Mo3WSe12 (P-1)

This crystal was modelled from WO3 (P21/c) by replacing 75% of the W by Mo in an ordered pattern, then replacing O by Se.

How was it computed?
r2SCAN: meta-GGA DFT (our DFT code), gave the structure
HSE06: hybrid DFT (our DFT code), relaxed for itself
PBEsol: plane-wave DFT (our DFT code), relaxed for itself

Computing times, on virtual CPUs of a shared AMD EPYC server
Method | k-points | One run
r2SCAN (our DFT code) | 5×5×3 | 1.9 min on 2 CPUs
PBEsol (our DFT code) | 5×5×3 | 2.1 min on 1 CPU
r2SCAN (our DFT code, second run) | 5×5×3 | 68 s on 2 CPUs
HLE17 (VASP) | 5×5×3 | not given
HSE06 (our DFT code) | 5×5×3 | 1.8 min on 8 CPUs
One run is the wall time to compute the 16-atom cell from scratch, at fixed geometry with those k-points, plus any analysis of its bands, orbitals and charges, which differs between methods.

An atom moved by 1.0 Å as the cell relaxed, so its bonds may not be those that it was built with. HSE06 tends to make a metal's bands too wide and its moments too large, so a GGA is often nearer to measurement. The density of states is a broadened average over interpolated bands, and can be 20% or more from the value at the Fermi level itself.

Where are the atoms?
The crystal is triclinic, P-1 (No. 2), with a = 6.324 Å, b = 6.409 Å, c = 9.039 Å, α = 89.9°, β = 89.9°, γ = 86.0°. Its sites are Se 2i (0.167, 0.172, 0.103), 2i (0.168, 0.171, 0.398), 2i (0.360, 0.644, 0.035), 2i (0.361, 0.643, 0.468), 2i (0.096, 0.372, 0.751), 2i (0.339, 0.037, 0.751); W 1c (0, 1/2, 0); Mo 1f (1/2, 0, 1/2), 1d (1/2, 0, 0), 1g (0, 1/2, 1/2).

What does the calculation predict?
Formation energy (eV/atom): r2SCAN gives −0.234, HSE06 gives −0.165, PBEsol gives −0.209
Volume per atom (Å³): r2SCAN gives 22.84, HSE06 gives 22.63, PBEsol gives 21.92
Bulk modulus (GPa): PBEsol gives 62
Density of states within 0.4 eV of E_F (states/eV per atom): r2SCAN gives 0.43, HSE06 gives 0.29, PBEsol gives 0.47

It has no band gap in r2SCAN, and the states at the Fermi level are mainly Se p and Mo d. It has none in HSE06 either.

What is known of its stability?
At 0 K, r2SCAN finds no imaginary vibration at the zone centre.